Relaxed structures: MgH2O2

A uniaxial stress strained MgH2O2 along [11-20]. Positive strain is tensile. The atoms and the rest of the lattice relaxed, so that the only stress is the imposed one.

MgH2O2 (P-3m1), relaxed in PBE+rVV10L (VASP):
{"group": "P-3m1", "cell": {"a": 3.165, "c": 4.659}, "sites": [["H", "2d", "1/3", "2/3", 0.4324], ["Mg", "1a", 0, 0, 0], ["O", "2d", "1/3", "2/3", 0.2236]]}

MgH2O2 (P-3m1), -1% uniaxial strain along [11-20], relaxed in PBE+D3(BJ) (Quantum ESPRESSO):
{"group": "C2/m", "cell": {"a": 5.476, "b": 3.121, "c": 4.591, "beta": 90.05}, "sites": [["H", "4i", 0.166, 0.5, 0.5623], ["Mg", "2a", 0, 0, 0], ["O", "4i", 0.1671, 0.5, 0.7725]]}

MgH2O2 (P-3m1), -1% uniaxial strain along [11-20], relaxed in PBE+rVV10L (VASP):
{"group": "C2/m", "cell": {"a": 5.498, "b": 3.134, "c": 4.666, "beta": 90.05}, "sites": [["H", "4i", 0.1659, 0.5, 0.5676], ["Mg", "2a", 0, 0, 0], ["O", "4i", 0.1671, 0.5, 0.7761]]}

MgH2O2 (P-3m1), -0.5% uniaxial strain along [11-20], relaxed in PBE+D3(BJ) (Quantum ESPRESSO):
{"group": "C2/m", "cell": {"a": 5.468, "b": 3.137, "c": 4.588, "beta": 90.02}, "sites": [["H", "4i", 0.1663, 0.5, 0.5623], ["Mg", "2a", 0, 0, 0], ["O", "4i", 0.1669, 0.5, 0.7726]]}

MgH2O2 (P-3m1), -0.5% uniaxial strain along [11-20], relaxed in PBE+rVV10L (VASP):
{"group": "C2/m", "cell": {"a": 5.49, "b": 3.15, "c": 4.662, "beta": 90.02}, "sites": [["H", "4i", 0.1663, 0.5, 0.5676], ["Mg", "2a", 0, 0, 0], ["O", "4i", 0.1669, 0.5, 0.7763]]}

MgH2O2 (P-3m1), +0.5% uniaxial strain along [11-20], relaxed in PBE+D3(BJ) (Quantum ESPRESSO):
{"group": "C2/m", "cell": {"a": 5.454, "b": 3.169, "c": 4.581, "beta": 90.02}, "sites": [["H", "4i", 0.167, 0.5, 0.4377], ["Mg", "2a", 0, 0, 0], ["O", "4i", 0.1665, 0.5, 0.2271]]}

MgH2O2 (P-3m1), +0.5% uniaxial strain along [11-20], relaxed in PBE+rVV10L (VASP):
{"group": "C2/m", "cell": {"a": 5.475, "b": 3.181, "c": 4.655, "beta": 90.02}, "sites": [["H", "4i", 0.167, 0.5, 0.4325], ["Mg", "2a", 0, 0, 0], ["O", "4i", 0.1665, 0.5, 0.2235]]}

MgH2O2 (P-3m1), +1% uniaxial strain along [11-20], relaxed in PBE+D3(BJ) (Quantum ESPRESSO) (doubtful):
{"group": "C2/m", "cell": {"a": 5.446, "b": 3.184, "c": 4.579, "beta": 90.04}, "sites": [["H", "4i", 0.1674, 0.5, 0.4377], ["Mg", "2a", 0, 0, 0], ["O", "4i", 0.1662, 0.5, 0.2269]]}

MgH2O2 (P-3m1), +1% uniaxial strain along [11-20], relaxed in PBE+rVV10L (VASP):
{"group": "C2/m", "cell": {"a": 5.468, "b": 3.197, "c": 4.652, "beta": 90.04}, "sites": [["H", "4i", 0.1674, 0.5, 0.4325], ["Mg", "2a", 0, 0, 0], ["O", "4i", 0.1663, 0.5, 0.2233]]}

MgH2O2 (P-3m1), +1% uniaxial strain along [11-20], other dimensions held, relaxed in PBE+D3(BJ) (Quantum ESPRESSO) (doubtful):
{"group": "C2/m", "cell": {"a": 5.461, "b": 3.184, "c": 4.584, "beta": 90.0}, "sites": [["H", "4i", 0.1671, 0.5, 0.563], ["Mg", "2a", 0, 0, 0], ["O", "4i", 0.1663, 0.5, 0.7735]]}

MgH2O2 (P-3m1), +1% uniaxial strain along [11-20], other dimensions held, relaxed in PBE+rVV10L (VASP):
{"group": "C2/m", "cell": {"a": 5.483, "b": 3.197, "c": 4.659, "beta": 90.0}, "sites": [["H", "4i", 0.1671, 0.5, 0.5682], ["Mg", "2a", 0, 0, 0], ["O", "4i", 0.1663, 0.5, 0.7771]]}
